Relaxed structures: EuNb2O6

In EuNb2O6, every Eu atom was replaced by Sr, Ba or Yb. Each began in the structure of EuNb2O6, and the atoms and the lattice relaxed within its symmetry.

YbNb2O6 (P4/mmm), held on the lattice of EuNb2O6, relaxed in PBEsol (VASP):
{"group": "P4/mmm", "cell": {"a": 3.918, "c": 7.924}, "sites": [["Nb", "2h", 0.5, 0.5, 0.255], ["O", "1c", 0.5, 0.5, 0], ["O", "1d", 0.5, 0.5, 0.5], ["O", "4i", 0, 0.5, 0.2202], ["Yb", "1a", 0, 0, 0]]}
